Crystal record: KInS2 (I-4m2)

The starting structure is a calculated one from the Alexandria database (agm003613954).

How was it computed?
r2SCAN: meta-GGA DFT (VASP), gave the structure
HSE06: hybrid DFT (VASP), at the r2SCAN geometry

Computing times, on virtual CPUs of a shared Intel Xeon server
Method | k-points | One run
r2SCAN (VASP) | 7×7×7 | 64 s on 1 CPU
TPSS (VASP) | 7×7×7 | 3.2 min on 1 CPU
r2SCANh (VASP) | 4×4×4 | 2.8 min on 2 CPUs
HSE06 (VASP) | 4×4×4 | 2.5 min on 2 CPUs
RPA@r2SCAN (VASP) | n/a | 49 min on 8 CPUs
One run is the wall time to compute the 4-atom cell from scratch, at fixed geometry with those k-points, plus any analysis of its bands, orbitals and charges, which differs between methods. The RPA's time for a cell covers about twenty starts of its program, on the primitive cell and several k-meshes, which count as one run.

The formation energy's elemental references include the S8 molecule. A mobility here is the drift mobility that phonons alone allow, with no impurities, defects or alloy disorder; a Hall mobility can be 0.6 to 2 times that. It is from the Boltzmann equation at the r2SCAN geometry, with bands fitted to a separate HSE06 run and spin–orbit coupling added. The phonons and couplings are PBEsol's, as the program for them takes no meta-GGA. The phonons are adjusted to match the speeds of sound and zone-centre vibrations of r2SCAN (VASP), and PBEsol's permittivity is lowered by a rule tuned to measured ones. In tests with r2SCAN the mobility was 0.7 to 1.2 times the highest measured one for the purest crystals (Si, Ge, GaAs and InP). Across 33 crystals this ratio was typically 1.3, as it was with PBEsol, and between 0.8 and 5 in four cases out of five. A change of under about 10% can be numerical.

Where are the atoms?
The crystal is tetragonal (I-4m2). Its primitive cell in POSCAR format:
KInS2
1.0
-3.876 0 0
0 3.876 0
1.938 -1.938 -6.9569
S K In
2 1 1
Direct
0.6384 0.6384 0.2768
0.3616 0.3616 0.7232
0 0 0
0.25 0.75 0.5

What does the calculation predict?
Property | Method and value
Band gap (eV) | r2SCAN gives 2.05, HSE06 gives 2.65
Formation energy (eV/atom) | r2SCAN gives −1.130
Volume per atom (Å³) | r2SCAN gives 26.13
Electron mobility at 300 K (mean over directions), in cm²/(V s) | r2SCAN gives 106

In r2SCAN the gap is indirect; the valence edge is mainly S p; the conduction edge is mainly In s, S s and S p. Local-orbital PBEsol in the program GPAW disagrees on the band gap, giving 1.31 eV.

What is known of its stability?
At 0 K, r2SCAN finds no imaginary vibration at the zone centre. The RPA's numerical error is about 5 meV per atom in a crystal with a clear gap and 15 in one without, or at times three times that, so it doesn't resolve smaller differences. In RPA@r2SCAN (VASP), at the r2SCAN geometry, this crystal's formation energy from the elements is −1.187 eV/atom.